Relaxed structures: Bi2Sb2Se3Te3

Shear strain was applied to Bi2Sb2Se3Te3 between [001] and [010]. The strain is the decrease of the right angle between them, in hundredths of a radian. Indices refer to the conventional cell of the ordered crystal (Cm). Only the atoms relaxed in the strained cells.

Bi2Sb2Se3Te3 (Cm), relaxed in PBE+D3(BJ) (VASP):
{"group": "Cm", "cell": {"a": 20.043, "b": 4.2, "c": 7.245, "beta": 95.97}, "sites": [["Bi", "2a", 0.0968, 0, 0.6989], ["Bi", "2a", 0.4068, 0, 0.8128], ["Sb", "2a", 0.0997, 0.5, 0.1898], ["Sb", "2a", 0.3968, 0.5, 0.3089], ["Se", "2a", 0.0017, 0, 0.0025], ["Se", "2a", 0.1713, 0, 0.3743], ["Se", "2a", 0.3272, 0.5, 0.6123], ["Te", "2a", 0.1911, 0.5, 0.8897], ["Te", "2a", 0.3099, 0, 0.1216], ["Te", "2a", 0.4988, 0, 0.4893]]}

Bi2Sb2Se3Te3 (Cm), +1.12% shear strain between [001] and [010], relaxed in PBE+D3(BJ) (VASP):
10
Lattice="0.0235 4.2 0 7.2453 0.0407 0.0001 -1.0513 -2.1058 -9.9674" pbc="T T T"
Te 2.509 0.018 -9.944
Bi 5.043 0.036 -8.109
Sb 1.425 2.119 -7.91
Se 3.768 2.134 -6.523
Te 0.237 0.017 -6.178
Te 6.06 2.125 -3.81
Se 2.355 -0.008 -3.415
Sb 1.179 2.093 -1.987
Bi 4.862 0.023 -1.929
Se 0.014 -0.004 -0.033

Bi2Sb2Se3Te3 (Cm), +2.25% shear strain between [001] and [010], relaxed in PBE+D3(BJ) (VASP):
10
Lattice="0.0472 4.2 0 7.2453 0.0817 0.0001 -1.0631 -2.1117 -9.9674" pbc="T T T"
Te 2.509 0.036 -9.944
Bi 5.043 0.071 -8.109
Sb 1.437 2.137 -7.91
Se 3.779 2.167 -6.523
Te 0.237 0.034 -6.178
Te 6.073 2.152 -3.809
Se 2.355 -0.014 -3.415
Sb 1.191 2.088 -1.988
Bi 4.863 0.047 -1.928
Se 0.061 4.191 -0.032

Bi2Sb2Se3Te3 (Cm), +3.38% shear strain between [001] and [010], relaxed in PBE+D3(BJ) (VASP):
10
Lattice="0.0708 4.2 0 7.2453 0.1227 0.0001 -1.075 -2.1176 -9.9674" pbc="T T T"
Te 2.509 0.054 -9.943
Bi 5.044 0.107 -8.111
Sb 1.45 2.155 -7.908
Se 3.792 2.201 -6.523
Te 0.237 0.051 -6.178
Te 6.084 2.178 -3.809
Se 2.355 -0.021 -3.414
Sb 1.202 2.082 -1.989
Bi 4.862 0.071 -1.927
Se 0.083 4.187 -0.033
